Relaxed structures: TaW3S7Se

In TaW3S7Se, one S atom in 14 (site 2 of 7) was replaced by Br or Sb. All runs used one cell of 24 atoms, in which the atoms and the lattice relaxed.

TaW3S7Se (Cm), relaxed in r2SCAN+D3(BJ):
{"group": "Cm", "cell": {"a": 25.364, "b": 3.225, "c": 5.588, "beta": 102.72}, "sites": [["S", "2a", 0.0607, 0, 0.3979], ["S", "2a", 0.0618, 0.5, 0.8912], ["S", "2a", 0.1865, 0.5, 0.0157], ["S", "2a", 0.1875, 0, 0.525], ["S", "2a", 0.3148, 0, 0.9814], ["S", "2a", 0.4383, 0.5, 0.6043], ["S", "2a", 0.4395, 0, 0.1066], ["Se", "2a", 0.3083, 0.5, 0.4748], ["Ta", "2a", 0.1241, 0.5, 0.2942], ["W", "2a", 0.1241, 0, 0.7884], ["W", "2a", 0.377, 0.5, 0.2074], ["W", "2a", 0.377, 0, 0.7131]]}

TaW3S7Se (Cm), relaxed in rVV10:
{"group": "Cm", "cell": {"a": 25.55, "b": 3.271, "c": 5.668, "beta": 102.82}, "sites": [["S", "2a", 0.0598, 0.5, 0.8927], ["S", "2a", 0.0611, 0, 0.3952], ["S", "2a", 0.1856, 0.5, 0.0191], ["S", "2a", 0.3121, 0.5, 0.4746], ["S", "2a", 0.3129, 0, 0.9837], ["S", "2a", 0.4388, 0, 0.1093], ["S", "2a", 0.4397, 0.5, 0.6026], ["Se", "2a", 0.1925, 0, 0.5261], ["Ta", "2a", 0.3759, 0, 0.7064], ["W", "2a", 0.1228, 0.5, 0.2867], ["W", "2a", 0.1229, 0, 0.7927], ["W", "2a", 0.3759, 0.5, 0.211]]}

Br substituting for S (site 2 of 7) in TaW3S7Se (Cm), 1 in 14, relaxed in r2SCAN+D3(BJ):
24
Lattice="0.0001 6.4581 0 1.1638 3.2291 -5.4755 -12.5564 1.6143 0.1948" pbc="T T T"
S -6.699 6.458 -5.259
S -6.699 9.687 -5.258
S -0.491 4.848 -4.871
S -0.491 8.068 -4.871
W -2.187 3.229 -4.335
W -2.205 6.458 -4.305
Ta -8.601 6.461 -3.721
Ta -8.602 9.684 -3.722
S -10.324 4.844 -3.123
S -10.331 8.072 -3.122
Se -4.21 3.229 -2.805
Se -4.273 6.458 -2.809
S -7.273 4.843 -2.47
S -7.27 8.073 -2.469
S -1.103 6.458 -2.154
Br -0.871 3.229 -2.1
W -2.791 1.585 -1.513
W -2.791 4.873 -1.513
W -9.18 4.844 -0.998
W -9.18 8.072 -1.001
S -10.877 3.226 -0.421
S -10.878 6.461 -0.421
S -4.692 1.603 -0.052
S -4.692 4.855 -0.052

Br substituting for S (site 2 of 7) in TaW3S7Se (Cm), 1 in 14, relaxed in rVV10:
24
Lattice="0 6.5509 0 1.1801 3.2755 -5.5538 -12.6908 1.6376 0.2066" pbc="T T T"
S -6.758 6.55 -5.325
S -6.758 9.827 -5.325
S -0.483 4.917 -4.939
S -0.483 8.184 -4.939
W -2.207 3.275 -4.396
W -2.225 6.551 -4.366
Ta -8.691 6.554 -3.768
Ta -8.691 9.823 -3.769
S -10.438 4.913 -3.161
S -10.447 8.189 -3.16
Se -4.335 6.55 -2.851
Se -4.27 3.275 -2.846
S -7.342 4.913 -2.499
S -7.339 8.19 -2.497
S -1.105 6.551 -2.183
Br -0.856 3.275 -2.126
W -2.82 1.606 -1.533
W -2.82 4.944 -1.533
W -9.277 4.914 -1.003
W -9.278 8.188 -1.008
S -11.002 3.273 -0.419
S -11.003 6.554 -0.419
S -4.75 1.625 -0.051
S -4.75 4.925 -0.051

Br substituting for S (site 2 of 7) in TaW3S7Se (Cm), 1 in 14, relaxed in HSE06+D3(BJ):
24
Lattice="0.0008 6.3543 0.0002 1.1464 3.1771 -5.3866 -12.1487 1.587 0.2376" pbc="T T T"
S -6.404 6.353 -5.135
S -6.404 9.53 -5.134
S -0.408 4.769 -4.775
S -0.408 7.938 -4.774
W -2.106 3.177 -4.242
W -2.118 6.354 -4.22
Ta -8.303 6.357 -3.627
Ta -8.303 9.527 -3.628
S -10.025 4.765 -3.045
S -10.035 7.942 -3.042
Se -4.132 3.177 -2.755
Se -4.178 6.354 -2.756
S -6.97 4.764 -2.388
S -6.965 7.942 -2.387
Br -0.799 3.176 -2.052
S -1.003 6.354 -2.1
W -2.695 1.565 -1.484
W -2.694 4.788 -1.484
W -8.872 7.941 -0.95
W -8.873 4.765 -0.946
S -10.569 3.171 -0.385
S -10.569 6.358 -0.386
S -4.592 1.577 -0.045
S -4.592 4.776 -0.045

Sb substituting for S (site 2 of 7) in TaW3S7Se (Cm), 1 in 14, relaxed in r2SCAN+D3(BJ):
24
Lattice="-0.0006 6.4774 -0.0006 1.1518 3.2391 -5.4941 -12.7985 1.6204 0.1166" pbc="T T T"
S -6.887 6.473 -5.327
S -6.886 9.724 -5.326
S -0.61 4.862 -4.937
S -0.61 8.094 -4.937
W -2.298 3.239 -4.362
W -2.298 6.478 -4.36
Ta -8.786 6.49 -3.767
Ta -8.787 9.706 -3.769
S -10.498 4.859 -3.167
S -10.522 8.098 -3.179
Se -4.312 3.239 -2.85
Se -4.348 6.477 -2.863
S -7.448 4.859 -2.529
S -7.441 8.099 -2.527
S -1.223 6.477 -2.207
Sb -0.713 3.238 -2.104
W -2.885 1.615 -1.572
W -2.885 4.863 -1.572
W -9.357 8.098 -1.065
W -9.352 4.86 -1.046
S -11.045 3.239 -0.464
S -11.046 6.48 -0.464
S -4.766 1.626 -0.071
S -4.766 4.851 -0.072

Sb substituting for S (site 2 of 7) in TaW3S7Se (Cm), 1 in 14, relaxed in rVV10:
24
Lattice="-0.0004 6.5674 -0.0001 1.1683 3.2837 -5.5653 -12.9706 1.6426 0.1205" pbc="T T T"
S -6.96 6.564 -5.39
S -6.959 9.856 -5.389
S -0.626 4.929 -5.001
S -0.626 8.205 -5.001
W -2.345 3.284 -4.413
W -2.34 6.567 -4.416
Ta -8.89 6.578 -3.814
Ta -8.89 9.843 -3.816
S -10.627 4.926 -3.209
S -10.651 8.21 -3.216
Se -4.405 3.284 -2.894
Se -4.435 6.567 -2.904
S -7.532 4.926 -2.557
S -7.526 8.211 -2.554
S -1.245 6.567 -2.237
Sb -0.703 3.284 -2.121
W -2.936 1.64 -1.6
W -2.936 4.927 -1.6
W -9.466 4.927 -1.055
W -9.47 8.21 -1.07
S -11.186 3.282 -0.465
S -11.187 6.571 -0.465
S -4.847 1.647 -0.076
S -4.847 4.92 -0.076

Sb substituting for S (site 2 of 7) in TaW3S7Se (Cm), 1 in 14, relaxed in HSE06+D3(BJ):
24
Lattice="-0.0035 6.3818 -0.0012 1.1138 3.1913 -5.4063 -12.2162 1.6024 0.1519" pbc="T T T"
S -6.507 6.369 -5.197
S -6.506 9.598 -5.197
S -0.481 4.788 -4.865
S -0.484 7.981 -4.865
W -2.168 3.195 -4.303
W -2.164 6.383 -4.286
Ta -8.402 6.424 -3.662
Ta -8.403 9.541 -3.664
S -10.094 4.791 -3.06
S -10.154 7.982 -3.093
Se -4.16 3.192 -2.807
Se -4.205 6.382 -2.826
S -7.058 4.792 -2.447
S -7.026 7.984 -2.44
S -1.058 6.384 -2.169
Sb -0.593 3.194 -2.081
W -2.726 1.578 -1.559
W -2.729 4.808 -1.56
W -8.935 4.792 -0.965
W -8.949 7.982 -1.022
S -10.63 3.19 -0.421
S -10.633 6.391 -0.421
S -4.602 1.607 -0.08
S -4.603 4.778 -0.078
